Relaxed structures: Ag3Cu3Sn2

In Ag3Cu3Sn2, every Cu atom was replaced by Co, Ni, Pd or Au. Each began in the structure of Ag3Cu3Sn2, and the atoms and the lattice relaxed within its symmetry.

Ag3Pd3Sn2 (Pm), relaxed in PBEsol:
{"group": "Pm", "cell": {"a": 5.012, "b": 4.661, "c": 5.746, "beta": 91.11}, "sites": [["Ag", "1a", 0.8442, 0, 0.7448], ["Ag", "1b", 0.1663, 0.5, 0.7479], ["Ag", "1b", 0.6728, 0.5, 0.9811], ["Pd", "1a", 0.3441, 0, 0.5201], ["Pd", "1a", 0.8222, 0, 0.2484], ["Pd", "1b", 0.169, 0.5, 0.2502], ["Sn", "1a", 0.315, 0, 0.0357], ["Sn", "1b", 0.6665, 0.5, 0.4718]]}

Ag3Au3Sn2 (Pm), relaxed in PBEsol:
{"group": "Pm", "cell": {"a": 5.112, "b": 4.847, "c": 5.914, "beta": 90.04}, "sites": [["Ag", "1a", 0.8361, 0, 0.7494], ["Ag", "1b", 0.1609, 0.5, 0.7495], ["Ag", "1b", 0.677, 0.5, 0.9935], ["Au", "1a", 0.326, 0, 0.5137], ["Au", "1a", 0.8328, 0, 0.2498], ["Au", "1b", 0.1693, 0.5, 0.2422], ["Sn", "1a", 0.3331, 0, 0.0085], ["Sn", "1b", 0.6648, 0.5, 0.4935]]}

Ag3Pd3Sn2 (Pm), held on the lattice of Ag3Cu3Sn2, relaxed in PBEsol:
{"group": "Pm", "cell": {"a": 4.84, "b": 4.439, "c": 6.0, "beta": 91.23}, "sites": [["Ag", "1a", 0.8298, 0, 0.746], ["Ag", "1b", 0.1782, 0.5, 0.7487], ["Ag", "1b", 0.6821, 0.5, 0.9899], ["Pd", "1a", 0.331, 0, 0.5088], ["Pd", "1a", 0.8185, 0, 0.2514], ["Pd", "1b", 0.1761, 0.5, 0.2497], ["Sn", "1a", 0.3098, 0, 0.0287], ["Sn", "1b", 0.6748, 0.5, 0.4769]]}
